Relaxed structures: Hf2Ti3N5

Biaxial strain was applied to Hf2Ti3N5 in the (001) plane. Positive strain is tensile. Indices refer to the conventional cell of the ordered crystal (C2/m). On the cubic axes of the simpler crystal in which Ti and Hf aren't told apart, (001) is of the type {210}. The atoms and the rest of the lattice relaxed, so that the only stress is the imposed one.

Hf2Ti3N5 (C2/m), relaxed in r2SCAN (VASP):
{"group": "C2/m", "cell": {"a": 9.761, "b": 4.373, "c": 6.902, "beta": 134.95}, "sites": [["Hf", "4i", 0.2021, 0.5, 0.6044], ["N", "2a", 0, 0, 0], ["N", "4i", 0.1015, 0.5, 0.8049], ["N", "4i", 0.199, 0, 0.6007], ["Ti", "2b", 0, 0.5, 0], ["Ti", "4i", 0.107, 0, 0.8058]]}

Hf2Ti3N5 (C2/m), relaxed in PBEsol (VASP):
{"group": "C2/m", "cell": {"a": 9.693, "b": 4.348, "c": 6.85, "beta": 134.94}, "sites": [["Hf", "4i", 0.2014, 0.5, 0.6035], ["N", "2a", 0, 0, 0], ["N", "4i", 0.1026, 0.5, 0.8077], ["N", "4i", 0.1988, 0, 0.602], ["Ti", "2b", 0, 0.5, 0], ["Ti", "4i", 0.1058, 0, 0.8053]]}

Hf2Ti3N5 (C2/m), -1% biaxial strain in the (001) plane, relaxed in r2SCAN (VASP):
{"group": "C2/m", "cell": {"a": 9.663, "b": 4.329, "c": 6.892, "beta": 134.45}, "sites": [["Hf", "4i", 0.0975, 0, 0.395], ["N", "2a", 0, 0, 0], ["N", "4i", 0.0978, 0.5, 0.3995], ["N", "4i", 0.2036, 0, 0.8042], ["Ti", "2b", 0, 0.5, 0], ["Ti", "4i", 0.2008, 0.5, 0.8094]]}

Hf2Ti3N5 (C2/m), -1% biaxial strain in the (001) plane, relaxed in PBEsol (VASP):
{"group": "C2/m", "cell": {"a": 9.596, "b": 4.304, "c": 6.841, "beta": 134.46}, "sites": [["Hf", "4i", 0.0977, 0, 0.396], ["N", "2a", 0, 0, 0], ["N", "4i", 0.0964, 0.5, 0.3982], ["N", "4i", 0.2054, 0, 0.8071], ["Ti", "2b", 0, 0.5, 0], ["Ti", "4i", 0.2013, 0.5, 0.8083]]}

Hf2Ti3N5 (C2/m), +1% biaxial strain in the (001) plane, relaxed in r2SCAN (VASP):
{"group": "C2/m", "cell": {"a": 9.707, "b": 4.417, "c": 6.91, "beta": 134.5}, "sites": [["Hf", "4i", 0.2017, 0.5, 0.7995], ["N", "2a", 0, 0, 0], ["N", "4i", 0.1023, 0.5, 0.3993], ["N", "4i", 0.1995, 0, 0.7983], ["Ti", "2b", 0, 0.5, 0], ["Ti", "4i", 0.106, 0, 0.4089]]}

Hf2Ti3N5 (C2/m), +1% biaxial strain in the (001) plane, relaxed in PBEsol (VASP):
{"group": "C2/m", "cell": {"a": 9.639, "b": 4.391, "c": 6.856, "beta": 134.45}, "sites": [["Hf", "4i", 0.2011, 0.5, 0.7991], ["N", "2a", 0, 0, 0], ["N", "4i", 0.1031, 0.5, 0.3985], ["N", "4i", 0.1993, 0, 0.7966], ["Ti", "2b", 0, 0.5, 0], ["Ti", "4i", 0.1051, 0, 0.407]]}

Hf2Ti3N5 (C2/m), +2% biaxial strain in the (001) plane, relaxed in r2SCAN (VASP):
{"group": "C2/m", "cell": {"a": 9.65, "b": 4.461, "c": 6.923, "beta": 134.02}, "sites": [["Hf", "4i", 0.2016, 0.5, 0.7993], ["N", "2a", 0, 0, 0], ["N", "4i", 0.103, 0.5, 0.4004], ["N", "4i", 0.2001, 0, 0.7995], ["Ti", "2b", 0, 0.5, 0], ["Ti", "4i", 0.1053, 0, 0.41]]}

Hf2Ti3N5 (C2/m), +2% biaxial strain in the (001) plane, relaxed in PBEsol (VASP):
{"group": "C2/m", "cell": {"a": 9.586, "b": 4.435, "c": 6.867, "beta": 133.96}, "sites": [["Hf", "4i", 0.201, 0.5, 0.799], ["N", "2a", 0, 0, 0], ["N", "4i", 0.1037, 0.5, 0.3994], ["N", "4i", 0.1996, 0, 0.7975], ["Ti", "2b", 0, 0.5, 0], ["Ti", "4i", 0.1047, 0, 0.4085]]}

Hf2Ti3N5 (C2/m), +2% biaxial strain in the (001) plane, other dimensions held, relaxed in r2SCAN (VASP):
{"group": "C2/m", "cell": {"a": 9.769, "b": 4.461, "c": 6.971, "beta": 134.43}, "sites": [["Hf", "4i", 0.202, 0.5, 0.7998], ["N", "2a", 0, 0, 0], ["N", "4i", 0.1023, 0.5, 0.4003], ["N", "4i", 0.1999, 0, 0.7993], ["Ti", "2b", 0, 0.5, 0], ["Ti", "4i", 0.1067, 0, 0.4107]]}

Hf2Ti3N5 (C2/m), +2% biaxial strain in the (001) plane, other dimensions held, relaxed in PBEsol (VASP):
{"group": "C2/m", "cell": {"a": 9.698, "b": 4.435, "c": 6.919, "beta": 134.4}, "sites": [["Hf", "4i", 0.2013, 0.5, 0.7994], ["N", "2a", 0, 0, 0], ["N", "4i", 0.1032, 0.5, 0.3994], ["N", "4i", 0.1996, 0, 0.7976], ["Ti", "2b", 0, 0.5, 0], ["Ti", "4i", 0.1058, 0, 0.4088]]}
